Computed properties of Sn3Ge9Si4 (P3m1)

The starting structure is that of Ge (P6_3/mmc), with 3/16 of the Ge replaced by Sn and 1/4 of the Ge replaced by Si in one ordered arrangement.

GPAW relaxed the cell in PBEsol, with GPAW's PBE PAW data sets, plane waves to 550 eV, Gaussian smearing of 0.02 eV. A copy was also relaxed with the machine-learned potential PET-OMAD-S.

Computing times, on virtual CPUs of a shared server
Method | k-points | One run
PBEsol (GPAW) | 7×7×1 | 2.7 min on 8 CPUs
r2SCAN (GPAW) | 7×7×1 | 25 min on 6 CPUs
PET-OMAD-S | n/a | under 1 s on 1 CPU
One run is the wall time to compute the 16-atom cell from scratch, at fixed geometry with those k-points, plus any analysis of its bands, orbitals and charges, which differs between methods.

Method | Formation energy (eV/atom) | Bulk modulus (GPa)
PBEsol | 0.078 | n/a
PET-OMAD-S | 0.070 | 62

At 0 K, PET-OMAD-S finds no imaginary vibration in a supercell of 64 atoms. In PBEsol it is unstable against its elements.

The crystal is trigonal (P3m1). Its primitive cell in POSCAR format:
Sn3Ge9Si4
1.0
4.0826 0 0
-2.0413 3.5356 0
0 0 26.8007
Si Ge Sn
4 9 3
Direct
0 0 0.2056
0 0 0.4586
0 0 0.6942
0.3333 0.6667 0.6686
0 0 0.2953
0.3333 0.6667 0.1785
0.6667 0.3333 0.3248
0.3333 0.6667 0.0862
0 0 0.9502
0 0 0.548
0.6667 0.3333 0.8288
0.6667 0.3333 0.9207
0.3333 0.6667 0.5777
0 0 0.0484
0.6667 0.3333 0.4236
0 0 0.7909